Hf3RhCo2Al3 (P-62m)

The starting structure is a calculated one from the Open Quantum Materials Database.

How was it computed?
r2SCAN: meta-GGA DFT (our DFT code), gave the structure
HSE06: hybrid DFT (our DFT code), at the r2SCAN geometry
PBEsol: plane-wave DFT (our DFT code), relaxed for itself
SevenNet-0: machine-learned potential, relaxed for itself

Computing times, on virtual CPUs of a shared AMD EPYC server
Method | k-points | One run
r2SCAN (our DFT code) | 5×5×8 | 54 s on 1 CPU
r2SCAN (VASP) | 5×5×8 | not given
PBEsol (our DFT code) | 5×5×8 | 32 s on 1 CPU
MGGAC (VASP) | 5×5×8 | not given
r2SCAN+rVV10 (our DFT code) | 5×5×8 | 50 s on 1 CPU
HSE06 (our DFT code) | 5×5×8 | 75 s on 6 CPUs
HSE12s (our DFT code) | 5×5×8 | 84 s on 6 CPUs
SevenNet-0 | n/a | under 1 s on 1 CPU
One run is the wall time to compute the 9-atom cell from scratch, at fixed geometry with those k-points, plus any analysis of its bands, orbitals and charges, which differs between methods.

The properties listed below are for a state with no moment on Co. HSE06 tends to make a metal's bands too wide and its moments too large, so a GGA is often nearer to measurement. The density of states is a broadened average over interpolated bands, and can be 20% or more from the value at the Fermi level itself.

Where are the atoms?
data_Hf3RhCo2Al3
_symmetry_space_group_name_H-M 'P-62m'
_symmetry_Int_Tables_number 189
_cell_length_a 6.965
_cell_length_b 6.965
_cell_length_c 3.374
_cell_angle_alpha 90
_cell_angle_beta 90
_cell_angle_gamma 120
loop_
_atom_site_label
_atom_site_fract_x
_atom_site_fract_y
_atom_site_fract_z
Al1 0 0.2636 0.5
Co1 0.3333 0.6667 0.5
Rh1 0 0 0
Hf1 0 0.5887 0

What does the calculation predict?
Property | r2SCAN | HSE06 | PBEsol | SevenNet-0
Formation energy (eV/atom) | −0.633 | n/a | −0.655 | −0.683
Volume per atom (Å³) | 15.75 | n/a | 15.55 | 16.07
Bulk modulus (GPa) | n/a | n/a | 164 | 140
Density of states at E_F (states/eV per atom) | 0.60 | 0.47 | 0.64 | n/a
Shear modulus (GPa) | n/a | n/a | 65 | 32
Debye temperature from elasticity (K) | n/a | n/a | 342 | 243
Highest phonon at Γ (cm⁻¹) | n/a | n/a | 362 | 306

It has no band gap in r2SCAN. It has none in HSE06 or HSE12s either.

What is known of its stability?
At 0 K, PBEsol finds no imaginary vibration at the zone centre, though SevenNet-0 finds it unstable, with imaginary vibration in a supercell of 36 atoms (down to 45i cm⁻¹).